Pb2CdSnTe4 (Cmmm)

The starting structure is that of PbTe (Fm-3m), with 1/4 of the Pb replaced by Sn and 1/4 of the Pb replaced by Cd in one ordered arrangement.

How was it computed?
The geometry is from r2SCAN (VASP, 450 eV cutoff) under symmetry constraints. Values from PBEsol (GPAW) and the machine-learned potential PET-MAD-S 1.6 follow a separate relaxation.

Computing times, on virtual CPUs of a shared Intel Xeon server
Method | k-points | One run
r2SCAN (VASP) | 4×4×6 | not given
PBEsol (GPAW) | 4×4×6 | 3.1 min on 2 CPUs
rSCAN (GPAW) | 4×4×6 | 4.7 min on 6 CPUs
rMS-RPBEl (VASP) | 4×4×6 | not given
PET-MAD-S 1.6 | n/a | under 1 s on 1 CPU
One run is the wall time to compute the 8-atom cell from scratch, at fixed geometry with those k-points, plus any analysis of its bands, orbitals and charges, which differs between methods.

A machine-learned potential finds that this structure, once disturbed, distorts and gains at least 8 meV per atom. Optical values are for the mean permittivity over polarisations, from direct transitions, broadened by 0.1 eV or more, and lack excitons, local fields and phonons. They have a k-mesh of their own (8×8×10), which can leave them a few per cent off. In tests on known crystals, the index and extinction at 193 nm were typically 0.1 off, and at times 0.6.

Where are the atoms?
The crystal is orthorhombic (Cmmm). Its primitive cell in POSCAR format:
Pb2CdSnTe4
1.0
4.5099 -6.3875 0
4.5099 6.3875 0
0 0 4.5299
Cd Sn Te Pb
1 1 4 2
Direct
0.5 0.5 0.5
0 0 0.5
0.7412 0.7412 0
0.2547 0.7453 0.5
0.7453 0.2547 0.5
0.2588 0.2588 0
0.5 0 0
0 0.5 0

What does the calculation predict?
Formation energy (eV/atom): r2SCAN gives −0.399, PBEsol gives −0.294, PET-MAD-S 1.6 gives −0.419
Volume per atom (Å³): r2SCAN gives 32.62, PBEsol gives 31.08, PET-MAD-S 1.6 gives 32.81
Reflectance at 589 nm (%): r2SCAN gives 59.2, PBEsol gives 69.0
Refractive index at 589 nm: r2SCAN gives 5.73, PBEsol gives 4.84
Extinction coefficient at 193 nm: r2SCAN gives 1.48, PBEsol gives 1.90
Bulk modulus (GPa): PET-MAD-S 1.6 gives 40

It has no band gap in r2SCAN.

What is known of its stability?
At 0 K, PBEsol finds no imaginary vibration at the zone centre, though PET-MAD-S 1.6 finds it unstable, with imaginary vibration at the zone centre (down to 26i cm⁻¹).